Relaxed structures: CrFeGe

In CrFeGe, every Cr atom was replaced by V, Mo or Ta. Each began in the structure of CrFeGe, and the atoms and the lattice relaxed within its symmetry.

TaFeGe (P-62m), held on the lattice of CrFeGe, spin-polarized, relaxed in PBEsol:
{"group": "P-62m", "cell": {"a": 6.213, "c": 3.322}, "sites": [["Fe", "3g", 0, 0.252, 0.5], ["Ge", "1a", 0, 0, 0], ["Ge", "2d", "1/3", "2/3", 0.5], ["Ta", "3f", 0, 0.5912, 0]]}
